Relaxed structures: GeP

Sheets with different numbers of (0001) layers were taken from layered GeP, stacked as in the bulk. Each sheet stands free in vacuum, and its atoms and in-plane lattice relaxed.

A sheet of GeP (P-3m1), 1 layer, relaxed in rev-vdW-DF2 (VASP):
4
Lattice="3.6424 0 0 -1.8212 3.1544 0 0 0 17.564" pbc="T T F"
P 1.821 1.051 6.481
Ge 0 0 7.549
Ge 0 0 10.015
P 0 2.103 11.083

A sheet of GeP (P-3m1), 1 layer, relaxed in LDA (GPAW):
4
Lattice="3.5928 0 0 -1.7964 3.1115 0 0 0 17.564" pbc="T T F"
P 1.796 1.037 6.508
Ge 0 0 7.568
Ge 0 0 9.996
P 0 2.074 11.056

A sheet of GeP (P-3m1), 1 layer, relaxed in r2SCAN+D3(BJ) (GPAW):
4
Lattice="3.6239 0 0 -1.8119 3.1383 0 0 0 17.564" pbc="T T F"
P 1.812 1.046 6.514
Ge 0 0 7.561
Ge 0 0 10.003
P 0 2.092 11.05

A sheet of GeP (P-3m1), 2 layers, relaxed in rev-vdW-DF2 (VASP):
8
Lattice="3.6605 0 0 -1.8302 3.1701 0 0 0 24.4391" pbc="T T F"
P 1.83 1.057 6.269
Ge 0 0 7.329
Ge 0 0 9.8
P 0 2.113 10.859
P 1.83 1.057 13.58
Ge 0 0 14.639
Ge 0 0 17.11
P 0 2.113 18.17

A sheet of GeP (P-3m1), 2 layers, relaxed in LDA (GPAW):
8
Lattice="3.6421 0 0 -1.8211 3.1542 0 0 0 24.4391" pbc="T T F"
P 1.821 1.051 6.738
Ge 0 0 7.777
Ge 0 0 10.208
P 0 2.103 11.248
P 1.821 1.051 13.191
Ge 0 0 14.231
Ge 0 0 16.662
P 0 2.103 17.701

A sheet of GeP (P-3m1), 2 layers, relaxed in r2SCAN+D3(BJ) (GPAW):
8
Lattice="3.6268 0 0 -1.8134 3.1409 0 0 0 24.4391" pbc="T T F"
P 1.813 1.047 6.078
Ge 0 0 7.125
Ge 0 0 9.57
P 0 2.094 10.616
P 1.813 1.047 13.823
Ge 0 0 14.869
Ge 0 0 17.314
P 0 2.094 18.361

A sheet of GeP (P-3m1), 3 layers, relaxed in rev-vdW-DF2 (VASP):
12
Lattice="3.6781 0 0 -1.8391 3.1854 0 0 0 31.3142" pbc="T T F"
P 1.839 1.062 6.308
Ge 0 0 7.361
Ge 0 0 9.835
P 0 2.124 10.885
P 1.839 1.062 13.371
Ge 0 0 14.42
Ge 0 0 16.894
P 0 2.124 17.943
P 1.839 1.062 20.429
Ge 0 0 21.48
Ge 0 0 23.953
P 0 2.124 25.006

A sheet of GeP (P-3m1), 3 layers, relaxed in LDA (GPAW):
12
Lattice="3.6502 0 0 -1.8251 3.1612 0 0 0 31.3142" pbc="T T F"
P 1.825 1.054 6.935
Ge 0 0 7.972
Ge 0 0 10.409
P 0 2.107 11.451
P 1.825 1.054 13.404
Ge 0 0 14.44
Ge 0 0 16.874
P 0 2.107 17.91
P 1.825 1.054 19.863
Ge 0 0 20.905
Ge 0 0 23.342
P 0 2.107 24.379

A sheet of GeP (P-3m1), 3 layers, relaxed in r2SCAN+D3(BJ) (GPAW):
12
Lattice="3.6303 0 0 -1.8151 3.1439 0 0 0 31.3142" pbc="T T F"
P 1.815 1.048 5.747
Ge 0 0 6.791
Ge 0 0 9.235
P 0 2.096 10.278
P 1.815 1.048 13.393
Ge 0 0 14.435
Ge 0 0 16.879
P 0 2.096 17.921
P 1.815 1.048 21.036
Ge 0 0 22.079
Ge 0 0 24.523
P 0 2.096 25.567

A sheet of GeP (P-3m1), 4 layers, relaxed in rev-vdW-DF2 (VASP):
16
Lattice="3.6845 0 0 -1.8422 3.1908 0 0 0 38.1893" pbc="T T F"
P 1.842 1.064 6.342
Ge 0 0 7.393
Ge 0 0 9.871
P 0 2.127 10.922
P 1.842 1.064 13.346
Ge 0 0 14.391
Ge 0 0 16.872
P 0 2.127 17.92
P 1.842 1.064 20.269
Ge 0 0 21.317
Ge 0 0 23.798
P 0 2.127 24.843
P 1.842 1.064 27.268
Ge 0 0 28.318
Ge 0 0 30.796
P 0 2.127 31.848
